Monoclinic Rb2H2Te from first principles

The starting structure is a calculated one from the Alexandria database (agm003401613).

Structure relaxed by HSE06 in our DFT code. Also run on that structure: r2SCAN+D3(BJ)-ATM+SOC (our DFT code). Relaxed separately: r2SCAN (our DFT code).

Computing times, on virtual CPUs of a shared Intel Xeon server
Method | k-points | One run
HSE06 (our DFT code) | 5×5×3 | 2.1 min on 2 CPUs
HSE06 (VASP) | 3×3×2 | not given
r2SCAN (our DFT code) | 5×5×3 | 75 s on 1 CPU
r2SCAN+D3(BJ)-ATM+SOC (our DFT code) | 5×5×3 | 1.8 min on 2 CPUs
SCAN+rVV10 (VASP) | 5×5×3 | not given
One run is the wall time to compute the 10-atom cell from scratch, at fixed geometry with those k-points, plus any analysis of its bands, orbitals and charges, which differs between methods. Semilocal runs correct the energies, forces and stresses of HSE06 (VASP) for a coarse k-mesh, and a single run's time leaves them out.

data_Rb2H2Te
_symmetry_space_group_name_H-M 'C2/c'
_symmetry_Int_Tables_number 15
_cell_length_a 10.629
_cell_length_b 6.026
_cell_length_c 10.51
_cell_angle_alpha 90
_cell_angle_beta 110.67
_cell_angle_gamma 90
loop_
_atom_site_label
_atom_site_fract_x
_atom_site_fract_y
_atom_site_fract_z
H1 0.2752 0.2065 0.5179
Rb1 0.1263 0.2363 0.1265
Te1 0 0.7312 0.25

At 0 K, PBEsol in our DFT code finds it unstable, with imaginary vibration at the zone centre (down to 110i cm⁻¹).

Method | Band gap (eV) | Formation energy (eV/atom) | Volume per atom (Å³) | Harmonic-mean electron mass (m_e)
HSE06 | 3.83 | −0.674 | 31.49 | n/a
r2SCAN | 3.53 | −0.735 | 31.18 | 0.974
r2SCAN+D3(BJ)-ATM+SOC | 3.38 | n/a | n/a | 1.057

In HSE06 the gap is indirect; the conduction edge is mainly Te s, Rb s and H s. Local-orbital LDA in the program CP2K disagrees on the harmonic-mean electron mass, giving 2.005 m_e.